Relaxed structures: Hg3ZnS2Se2

In Hg3ZnS2Se2, one Zn atom in 4 was replaced by Cu, Au or Bi. All runs used one cell of 32 atoms, in which the atoms and the lattice relaxed.

Cu substituting for Zn in Hg3ZnS2Se2 (Cmm2), 1 in 4, relaxed in r2SCAN:
{"group": "Fmm2", "cell": {"a": 16.601, "b": 16.773, "c": 11.803}, "sites": [["Cu", "4a", 0, 0, 0.9842], ["Hg", "8c", 0, 0.2485, 0.0054], ["Hg", "8d", 0.249, 0, 0.9969], ["Hg", "16e", 0.1219, 0.1264, 0.2558], ["Hg", "16e", 0.1263, 0.123, 0.7584], ["S", "8d", 0.1162, 0, 0.8837], ["S", "8d", 0.1182, 0, 0.3806], ["S", "16e", 0.1312, 0.2496, 0.8819], ["Se", "8c", 0, 0.1124, 0.113], ["Se", "8c", 0, 0.1164, 0.6181], ["Se", "16e", 0.2493, 0.133, 0.1169], ["Zn", "4a", 0, 0, 0.4894], ["Zn", "8b", 0.25, 0.25, 0.4896]]}

Cu substituting for Zn in Hg3ZnS2Se2 (Cmm2), 1 in 4, relaxed in PBEsol:
{"group": "Fmm2", "cell": {"a": 16.471, "b": 16.619, "c": 11.721}, "sites": [["Cu", "4a", 0, 0, 0.9851], ["Hg", "8c", 0, 0.2482, 0.0033], ["Hg", "8d", 0.2487, 0, 0.9958], ["Hg", "16e", 0.1221, 0.1261, 0.2558], ["Hg", "16e", 0.126, 0.123, 0.7586], ["S", "8d", 0.1158, 0, 0.8842], ["S", "8d", 0.1186, 0, 0.3807], ["S", "16e", 0.1309, 0.2496, 0.8816], ["Se", "8c", 0, 0.1123, 0.1132], ["Se", "8c", 0, 0.117, 0.6185], ["Se", "16e", 0.2494, 0.1326, 0.1175], ["Zn", "4a", 0, 0, 0.4899], ["Zn", "8b", 0.25, 0.25, 0.4899]]}

Au substituting for Zn in Hg3ZnS2Se2 (Cmm2), 1 in 4, relaxed in r2SCAN:
{"group": "Fmm2", "cell": {"a": 16.703, "b": 16.853, "c": 11.832}, "sites": [["Au", "4a", 0, 0, 0.9304], ["Hg", "8c", 0, 0.2481, 0.018], ["Hg", "8d", 0.2443, 0, 0.5081], ["Hg", "16e", 0.118, 0.127, 0.2585], ["Hg", "16e", 0.1287, 0.1297, 0.7566], ["S", "8d", 0.1169, 0, 0.3826], ["S", "8d", 0.1335, 0, 0.871], ["S", "16e", 0.13, 0.2491, 0.3854], ["Se", "8c", 0, 0.1103, 0.1132], ["Se", "8c", 0, 0.1152, 0.622], ["Se", "16e", 0.2463, 0.1348, 0.1178], ["Zn", "4a", 0, 0, 0.4904], ["Zn", "8b", 0.25, 0.25, 0.4878]]}

Au substituting for Zn in Hg3ZnS2Se2 (Cmm2), 1 in 4, relaxed in PBEsol:
{"group": "Fmm2", "cell": {"a": 16.578, "b": 16.68, "c": 11.774}, "sites": [["Au", "4a", 0, 0, 0.9654], ["Hg", "8c", 0, 0.2499, 0.0069], ["Hg", "8d", 0.2469, 0, 0.4985], ["Hg", "16e", 0.1212, 0.1268, 0.2586], ["Hg", "16e", 0.1284, 0.1272, 0.7556], ["S", "8d", 0.1168, 0, 0.3816], ["S", "8d", 0.1274, 0, 0.8739], ["S", "16e", 0.1306, 0.2496, 0.8842], ["Se", "8c", 0, 0.1152, 0.1171], ["Se", "8c", 0, 0.116, 0.6219], ["Se", "16e", 0.2469, 0.133, 0.1172], ["Zn", "4a", 0, 0, 0.4919], ["Zn", "8b", 0.25, 0.25, 0.4901]]}

Bi substituting for Zn in Hg3ZnS2Se2 (Cmm2), 1 in 4, relaxed in r2SCAN:
{"group": "Fmm2", "cell": {"a": 16.965, "b": 17.009, "c": 11.953}, "sites": [["Bi", "4a", 0, 0, 0.0189], ["Hg", "8c", 0, 0.2405, 0.4937], ["Hg", "8d", 0.2447, 0, 0.5063], ["Hg", "16e", 0.1234, 0.1312, 0.738], ["Hg", "16e", 0.1304, 0.1271, 0.2484], ["S", "8c", 0, 0.1142, 0.6162], ["S", "8c", 0, 0.1411, 0.1342], ["S", "16e", 0.2496, 0.1324, 0.6167], ["Se", "8d", 0.1163, 0, 0.3788], ["Se", "8d", 0.1268, 0, 0.871], ["Se", "16e", 0.1345, 0.2484, 0.8847], ["Zn", "4a", 0, 0, 0.5054], ["Zn", "8b", 0.25, 0.25, 0.012]]}

Bi substituting for Zn in Hg3ZnS2Se2 (Cmm2), 1 in 4, relaxed in PBEsol:
{"group": "Fmm2", "cell": {"a": 16.818, "b": 16.857, "c": 11.869}, "sites": [["Bi", "4a", 0, 0, 0.0178], ["Hg", "8c", 0, 0.2412, 0.4952], ["Hg", "8d", 0.2449, 0, 0.5066], ["Hg", "16e", 0.1238, 0.1307, 0.7379], ["Hg", "16e", 0.1302, 0.127, 0.2483], ["S", "8c", 0, 0.1149, 0.6167], ["S", "8c", 0, 0.1407, 0.1347], ["S", "16e", 0.2498, 0.132, 0.6168], ["Se", "8d", 0.1164, 0, 0.379], ["Se", "8d", 0.1281, 0, 0.8697], ["Se", "16e", 0.1342, 0.2484, 0.8842], ["Zn", "4a", 0, 0, 0.506], ["Zn", "8b", 0.25, 0.25, 0.0116]]}
